Relaxed structures: CTi3O8

In CTi3O8, every Ti atom was replaced by Sn or Hf. Each began in the structure of CTi3O8, and the atoms and the lattice relaxed within its symmetry.

CSn3O8 (R3m), held on the lattice of CTi3O8, relaxed in PBEsol:
{"group": "R3m", "cell": {"a": 5.414, "c": 27.916}, "sites": [["C", "3a", 0, 0, 0.7486], ["O", "3a", 0, 0, 0.3293], ["O", "3a", 0, 0, 0.7957], ["O", "9b", 0.1784, 0.3567, 0.889], ["O", "9b", 0.2007, 0.4014, 0.3949], ["Sn", "3a", 0, 0, 0.2639], ["Sn", "3a", 0, 0, 0.3973], ["Sn", "3a", 0, 0, 0.8631]]}
